Monoclinic W3SiGe5 from first principles

W3SiGe5 was built from WSi2 (P6222) by replacing 83.3% of the Si by Ge in an ordered pattern.

How was it computed?
r2SCAN: meta-GGA DFT (VASP), gave the structure
PBEsol: plane-wave DFT (GPAW), relaxed for itself
PET-OMAD-S: machine-learned potential, relaxed for itself
optB88-vdW: plane-wave DFT (VASP), relaxed for itself

Computing times, on virtual CPUs of a shared Intel Xeon server
Method | k-points | One run
r2SCAN (VASP) | 8×8×5 | not given
PBEsol (GPAW) | 8×8×5 | 3.2 min on 2 CPUs
optB88-vdW (VASP) | 8×8×5 | not given
PET-OMAD-S | n/a | under 1 s on 1 CPU
One run is the wall time to compute the 9-atom cell from scratch, at fixed geometry with those k-points, plus any analysis of its bands, orbitals and charges, which differs between methods.

Where are the atoms?
Monoclinic, C2 (No. 5), with a = 4.763 Å, b = 8.274 Å, c = 6.753 Å, β = 90.3°
Ge 4c (0.247, 0.084, 0.171), 4c (0.251, 0.417, 0.165), 2b (0, 0.835, 1/2)
Si 2b (0, 0.167, 1/2)
W 4c (0.253, 0.748, 0.170), 2b (0, 0.499, 1/2)

What does the calculation predict?
Property | r2SCAN | PBEsol | PET-OMAD-S | optB88-vdW
Formation energy (eV/atom) | 0.158 | −0.012 | −0.034 | 0.186
Volume per atom (Å³) | 14.79 | 14.68 | 14.63 | 15.44
Bulk modulus (GPa) | 195 | 198 | 192 | n/a
Shear modulus (GPa) | 116 | 114 | 114 | n/a
Debye temperature from elasticity (K) | 423 | 419 | 418 | n/a

It has no band gap in r2SCAN.

What is known of its stability?
At 0 K, PBEsol finds no imaginary vibration at the zone centre. In r2SCAN it is unstable against its elements.